Computed properties of HfCu4Al3 (P4/mmm)

HfCu4Al3 was built from HfIr4Al3 (P4/mmm) by replacing Ir by Cu.

Our DFT code relaxed the cell in PBEsol, with our DFT code's soft PAW datasets, plane waves to 420 eV, Gaussian smearing of 0.1 eV. A copy was also relaxed with the machine-learned potential PET-OMat-S and LDA (Quantum ESPRESSO).

Computing times, on virtual CPUs of a shared AMD EPYC server
Method | k-points | One run
PBEsol (our DFT code) | 9×9×5 | 29 s on 1 CPU
LDA (Quantum ESPRESSO) | 9×9×5 | not given
r2SCAN (our DFT code) | 9×9×5 | 40 s on 1 CPU
MS-B86bl (VASP) | 9×9×5 | not given
HSE06 (our DFT code) | 7×7×4 | 47 s on 4 CPUs
HISS (our DFT code) | 7×7×4 | 53 s on 4 CPUs
PET-OMat-S | n/a | under 1 s on 1 CPU
One run is the wall time to compute the 8-atom cell from scratch, at fixed geometry with those k-points, plus any analysis of its bands, orbitals and charges, which differs between methods.

The density of states is a broadened average over interpolated bands, and can be 20% or more from the value at the Fermi level itself.

Formation energy (eV/atom): PBEsol gives −0.251, PET-OMat-S gives −0.258, LDA gives −0.263
Volume per atom (Å³): PBEsol gives 13.76, PET-OMat-S gives 14.19, LDA gives 13.30
Bulk modulus (GPa): PBEsol gives 136, PET-OMat-S gives 125
Density of states at E_F (states/eV per atom): PBEsol gives 0.29, LDA gives 0.28
Shear modulus (GPa): PBEsol gives 63, PET-OMat-S gives 52
Debye temperature from elasticity (K): PBEsol gives 396, PET-OMat-S gives 361
Highest phonon at Γ (cm⁻¹): PBEsol gives 324, PET-OMat-S gives 309

It has no band gap in PBEsol. It has none in HSE06 or HISS either.

At 0 K, PBEsol finds an imaginary vibration in a supercell of 144 atoms, which may only come from too few k-points, though PBEsol in the program VASP finds no imaginary vibration at the zone centre.

The crystal is tetragonal (P4/mmm). Its primitive cell in POSCAR format:
HfCu4Al3
1.0
4.1171 0 0
0 4.1171 0
0 0 6.4965
Al Hf Cu
3 1 4
Direct
0 0 0.5
0.5 0.5 0
0.5 0.5 0.5
0 0 0
0 0.5 0.2694
0 0.5 0.7306
0.5 0 0.2694
0.5 0 0.7306